Orthorhombic La2CrC4 from first principles

The starting structure is that of Dy2FeC4 (Ibam), with Fe replaced by Cr, and Dy replaced by La.

VASP relaxed the atoms and the lattice in PBE, with PBE PAW potentials (C, Cr_pv, La), a 520 eV cutoff, Gaussian smearing of 0.1 eV and 5×5×2 k-points along the computed cell's own vectors. The spins are collinear and spin–orbit coupling is left out, so no moment has an orbital part. An atom's moment is the part within a sphere round it, so the atoms' moments needn't add up to the cell's. In a test, such moments on V to Ni lay typically 0.2 to 0.4 μB from measured ordered moments. In a test, a search of spin orders like the one below ended with antiparallel spins for three in four known antiferromagnets, and with parallel ones for seven in eight ferromagnets.

Computing times, on virtual CPUs of a shared Intel Xeon server
Method | k-points | Work | Runs | Total CPU time
PBE (VASP) | 5×5×2 | 1 cell of 28 atoms, relaxed | 9 | 11 h
A total includes any relaxation, mostly from another method's geometry, and further runs for band edges, spin states, other properties or references, whose cells and meshes can differ.

The PBE formation energy is against the pure elements, each relaxed by the same method, and has no fitted corrections. In a test on known compounds, such values lay typically 0.05 eV per atom from measured enthalpies, and over 0.18 in one case of ten. It doesn't show whether the crystal is stable against other compounds.

The crystal is orthorhombic (Ibam). Its 28-atom cell in fractional coordinates:
a, b, c = 5.269, 7.042, 13.061 Å; α, β, γ = 74.82°, 90°, 68.03°
C 0.7267 0.5465 0.6091
C 0.7733 0.4535 0.8909
C 0.3909 0.2182 0.7733
C 0.1091 0.7818 0.7267
C 0.6236 0.7528 0.5464
C 0.8764 0.2472 0.9536
C 0.4536 0.0928 0.8764
C 0.0464 0.9072 0.6236
C 0.2267 0.5465 0.1091
C 0.2733 0.4535 0.3909
C 0.8909 0.2182 0.2733
C 0.6091 0.7818 0.2267
C 0.1236 0.7528 0.0464
C 0.3764 0.2472 0.4536
C 0.9536 0.0928 0.3764
C 0.5464 0.9072 0.1236
Cr 0.75 0 0
Cr 0.25 0 0
Cr 0.25 0 0.5
Cr 0.75 0 0.5
La 0.2581 0.4838 0.9048
La 0.2419 0.5162 0.5952
La 0.5952 0.8095 0.7419
La 0.9048 0.1905 0.7581
La 0.7581 0.4838 0.4048
La 0.7419 0.5162 0.0952
La 0.0952 0.8095 0.2419
La 0.4048 0.1905 0.2581

Spin moments in μB, in the same order of atoms:
PBE: −0.02 0.02 0.02 −0.02 0.03 −0.03 −0.03 0.03 0.02 −0.02 −0.02 0.02 −0.03 0.03 0.03 −0.03 0.81 0.81 −0.81 −0.81 −0.01 0.01 0.00 0.00 0.01 −0.01 0.00 0.00

Net spin moment of the 28-atom cell: PBE gives 0.00 μB
Formation energy: PBE gives −0.102 eV/atom
Volume: PBE gives 15.40 Å³ per atom

In PBE the state given has antiparallel spins that cancel, and no gap or one of under 0.1 eV. Its spins started with sizes of 3 μB on Cr. The cell was doubled to hold this order. The crystal was first relaxed from a start with parallel spins, and two other patterns of signs were then tried at that geometry. The lower lay 2 meV per atom of Cr below the first state, so it was relaxed in its turn and is the one given. The first had parallel spins, with a net moment of 3.28 μB for this cell. So small a difference leaves the true order open. The relaxation kept the symmetry of the atoms and their starting spins. Any distortions of under 0.02 Å were then averaged out.